Crystal record: BaLaSr2Zn (Cmcm)

BaLaSr2Zn was built from Ba2Sr2Zn (I4/mmm) by replacing 50% of the Ba by La in an ordered pattern.

Method
VASP relaxed the cell in r2SCAN, with PBE PAW potentials (Zn, Sr_sv, Ba_sv_GW, La), a 520 eV cutoff, Gaussian smearing of 0.1 eV. That geometry also served for vdW-DF3-opt1 (Quantum ESPRESSO). A copy was also relaxed with PBEsol (VASP) and the machine-learned potential SevenNet-l3i5.

Computing times, on virtual CPUs of a shared Intel Xeon server
Method | k-points | One run
r2SCAN (VASP) | 5×5×5 | not given
PBEsol (VASP) | 5×5×5 | not given
vdW-DF3-opt1 (Quantum ESPRESSO) | 5×5×5 | 7.4 min on 8 CPUs
SevenNet-l3i5 | n/a | under 1 s on 1 CPU
One run is the wall time to compute the 10-atom cell from scratch, at fixed geometry with those k-points, plus any analysis of its bands, orbitals and charges, which differs between methods.

vdW-DF3-opt1 is a nonlocal van der Waals functional of the third generation, whose exchange and kernel were fitted together to molecular dimers. The density of states is a broadened average over interpolated bands, and can be 20% or more from the value at the Fermi level itself.

Structure
data_BaLaSr2Zn
_symmetry_space_group_name_H-M 'Cmcm'
_symmetry_Int_Tables_number 63
_cell_length_a 5.7
_cell_length_b 27.239
_cell_length_c 5.658
_cell_angle_alpha 90
_cell_angle_beta 90
_cell_angle_gamma 90
loop_
_atom_site_label
_atom_site_fract_x
_atom_site_fract_y
_atom_site_fract_z
Zn1 0 0.7499 0.25
Sr1 0 0.5619 0.25
Sr2 0 0.0599 0.75
La1 0 0.3036 0.25
Ba1 0 0.1755 0.25

Properties
Formation energy (eV/atom): r2SCAN gives −0.046, PBEsol gives −0.015, SevenNet-l3i5 gives −0.049
Volume per atom (Å³): r2SCAN gives 43.92, PBEsol gives 40.46, SevenNet-l3i5 gives 43.28
Bulk modulus (GPa): SevenNet-l3i5 gives 18
Density of states within 0.4 eV of E_F (states/eV per atom): r2SCAN gives 1.14, PBEsol gives 1.25, vdW-DF3-opt1 gives 1.30

It has no band gap in r2SCAN.

Stability
At 0 K, SevenNet-l3i5 finds no imaginary vibration in a supercell of 40 atoms. Its r2SCAN energy of mixing from Ba2Sr2Zn and La2Sr2Zn in the I4/mmm structure is +33 meV/atom.